Relaxed structures: SiS2

Biaxial strain was applied to SiS2 in the (001) plane. Positive strain is tensile. The atoms and the rest of the lattice relaxed, so that the only stress is the imposed one.

SiS2 (I-42d), relaxed in PBE+D3(BJ) (CP2K):
{"group": "I-42d", "cell": {"a": 5.327, "c": 8.847}, "sites": [["S", "8d", 0.2359, 0.75, 0.125], ["Si", "4a", 0, 0, 0]]}

SiS2 (I-42d), -1.5% biaxial strain in the (001) plane, relaxed in LDA (VASP):
{"group": "I-42d", "cell": {"a": 5.287, "c": 8.809}, "sites": [["S", "8d", 0.2381, 0.75, 0.125], ["Si", "4a", 0, 0, 0]]}

SiS2 (I-42d), -1.5% biaxial strain in the (001) plane, relaxed in r2SCAN (VASP):
{"group": "I-42d", "cell": {"a": 5.462, "c": 8.836}, "sites": [["S", "8d", 0.2222, 0.75, 0.125], ["Si", "4a", 0, 0, 0]]}

SiS2 (I-42d), -1.5% biaxial strain in the (001) plane, relaxed in PBE+D3(BJ) (CP2K):
{"group": "I-42d", "cell": {"a": 5.247, "c": 8.995}, "sites": [["S", "8d", 0.24, 0.75, 0.125], ["Si", "4a", 0, 0, 0]]}

SiS2 (I-42d), -0.75% biaxial strain in the (001) plane, relaxed in LDA (VASP):
{"group": "I-42d", "cell": {"a": 5.327, "c": 8.73}, "sites": [["S", "8d", 0.236, 0.75, 0.125], ["Si", "4a", 0, 0, 0]]}

SiS2 (I-42d), -0.75% biaxial strain in the (001) plane, relaxed in r2SCAN (VASP):
{"group": "I-42d", "cell": {"a": 5.503, "c": 8.765}, "sites": [["S", "8d", 0.2201, 0.75, 0.125], ["Si", "4a", 0, 0, 0]]}

SiS2 (I-42d), -0.75% biaxial strain in the (001) plane, relaxed in PBE+D3(BJ) (CP2K):
{"group": "I-42d", "cell": {"a": 5.287, "c": 8.921}, "sites": [["S", "8d", 0.238, 0.75, 0.125], ["Si", "4a", 0, 0, 0]]}

SiS2 (I-42d), +0.75% biaxial strain in the (001) plane, relaxed in LDA (VASP):
{"group": "I-42d", "cell": {"a": 5.408, "c": 8.574}, "sites": [["S", "8d", 0.2318, 0.75, 0.125], ["Si", "4a", 0, 0, 0]]}

SiS2 (I-42d), +0.75% biaxial strain in the (001) plane, relaxed in r2SCAN (VASP):
{"group": "I-42d", "cell": {"a": 5.586, "c": 8.627}, "sites": [["S", "8d", 0.2157, 0.75, 0.125], ["Si", "4a", 0, 0, 0]]}

SiS2 (I-42d), +0.75% biaxial strain in the (001) plane, relaxed in PBE+D3(BJ) (CP2K):
{"group": "I-42d", "cell": {"a": 5.367, "c": 8.774}, "sites": [["S", "8d", 0.2338, 0.75, 0.125], ["Si", "4a", 0, 0, 0]]}

SiS2 (I-42d), +1.5% biaxial strain in the (001) plane, relaxed in LDA (VASP):
{"group": "I-42d", "cell": {"a": 5.448, "c": 8.497}, "sites": [["S", "8d", 0.2297, 0.75, 0.125], ["Si", "4a", 0, 0, 0]]}

SiS2 (I-42d), +1.5% biaxial strain in the (001) plane, relaxed in PBEsol (GPAW):
{"group": "I-42d", "cell": {"a": 5.572, "c": 8.482}, "sites": [["S", "8d", 0.2226, 0.75, 0.125], ["Si", "4a", 0, 0, 0]]}

SiS2 (I-42d), +1.5% biaxial strain in the (001) plane, relaxed in r2SCAN (VASP):
{"group": "I-42d", "cell": {"a": 5.628, "c": 8.56}, "sites": [["S", "8d", 0.2135, 0.75, 0.125], ["Si", "4a", 0, 0, 0]]}

SiS2 (I-42d), +1.5% biaxial strain in the (001) plane, relaxed in PBE+D3(BJ) (CP2K):
{"group": "I-42d", "cell": {"a": 5.407, "c": 8.702}, "sites": [["S", "8d", 0.2317, 0.75, 0.125], ["Si", "4a", 0, 0, 0]]}

SiS2 (I-42d), +1.5% biaxial strain in the (001) plane, other dimensions held, relaxed in LDA (VASP):
{"group": "I-42d", "cell": {"a": 5.448, "c": 8.651}, "sites": [["S", "8d", 0.2277, 0.75, 0.125], ["Si", "4a", 0, 0, 0]]}

SiS2 (I-42d), +1.5% biaxial strain in the (001) plane, other dimensions held, relaxed in r2SCAN (VASP):
{"group": "I-42d", "cell": {"a": 5.628, "c": 8.695}, "sites": [["S", "8d", 0.2118, 0.75, 0.125], ["Si", "4a", 0, 0, 0]]}

SiS2 (I-42d), +1.5% biaxial strain in the (001) plane, other dimensions held, relaxed in PBE+D3(BJ) (CP2K):
{"group": "I-42d", "cell": {"a": 5.407, "c": 8.847}, "sites": [["S", "8d", 0.23, 0.75, 0.125], ["Si", "4a", 0, 0, 0]]}
